Relaxed structures: MoReSn2S8

One point defect at a time was put into MoReSn2S8: Sn-on-S antisite (next to 1 Mo and 2 Sn); Re-on-Sn antisite (site 1 of 2); S interstitial. The perfect cell has 24 atoms. Its lattice was held, and the atoms relaxed.

A neutral Sn-on-S antisite (next to 1 Mo and 2 Sn) in MoReSn2S8 (Pmm2), 24-atom cell, relaxed in rev-vdW-DF2 (VASP):
24
Lattice="6.6386 0 0 -3.3193 0 -6.2674 0 11.9522 0" pbc="T T T"
S 2.501 10.442 -5.556
S -0.687 1.476 -5.412
S 2.578 1.607 -5.406
S -0.695 10.296 -5.275
Sn -2.525 5.909 -4.852
Sn 0.789 6.229 -4.915
Mo -2.469 11.943 -4.673
Mo 0.961 11.945 -4.483
S -0.792 4.275 -3.561
S 2.405 4.359 -3.586
S -0.94 7.484 -3.507
S 2.487 7.549 -3.529
Sn 4.044 2.399 -2.922
S 4.043 10.613 -2.778
S 0.716 10.3 -2.679
S 1.287 1.489 -2.603
Re -0.8 5.858 -1.773
Re 2.372 5.898 -1.782
Sn 5.758 0.097 -1.422
Sn 2.308 11.558 -1.164
S 4.11 7.407 -0.985
S 4.092 4.441 -0.88
S 0.8 4.375 -0.763
S 0.781 7.394 -0.779

A neutral Re-on-Sn antisite (site 1 of 2) in MoReSn2S8 (Pmm2), 24-atom cell, relaxed in rev-vdW-DF2 (VASP):
{"group": "Amm2", "cell": {"a": 11.952, "b": 6.639, "c": 12.535}, "sites": [["Mo", "4d", 0, 0.247, 0.3308], ["Re", "2a", 0, 0, 0.0955], ["Re", "4e", 0.5, 0.2494, 0.1694], ["S", "4c", 0.1197, 0, 0.9275], ["S", "4c", 0.1289, 0, 0.4028], ["S", "4c", 0.3753, 0, 0.0961], ["S", "4c", 0.3754, 0, 0.5958], ["S", "8f", 0.1268, 0.2345, 0.1762], ["S", "8f", 0.3679, 0.2498, 0.8123], ["Sn", "2a", 0, 0, 0.5759], ["Sn", "2b", 0.5, 0, 0.4146], ["Sn", "2b", 0.5, 0, 0.915]]}

A neutral S interstitial in MoReSn2S8 (Pmm2), 24-atom cell, relaxed in rev-vdW-DF2 (VASP):
25
Lattice="6.6386 0 0 -3.3193 0 -6.2674 0 11.9522 0" pbc="T T T"
S -0.889 1.934 -5.491
S -1.005 10.721 -5.497
S 2.381 10.397 -5.27
S 1.494 0.306 -5.15
Mo 3.901 0.378 -5.08
Sn 0.887 5.862 -4.654
Sn 4.167 5.91 -4.582
Mo -0.469 0.337 -3.639
S 2.507 4.325 -3.357
S -0.742 7.509 -3.356
S 2.54 7.497 -3.356
S -0.806 4.366 -3.343
S 4.194 1.799 -3.209
S 4.353 10.844 -2.951
S 1.104 10.733 -2.584
S 0.884 1.996 -2.364
Re -0.761 5.891 -1.552
Re 2.507 5.894 -1.585
Sn -0.698 9.44 -1.491
Sn 2.881 0.403 -1.335
S -0.384 1.35 -0.849
S 4.191 4.405 -0.653
S 0.877 4.467 -0.551
S 4.183 7.334 -0.612
S 0.877 7.377 -0.57
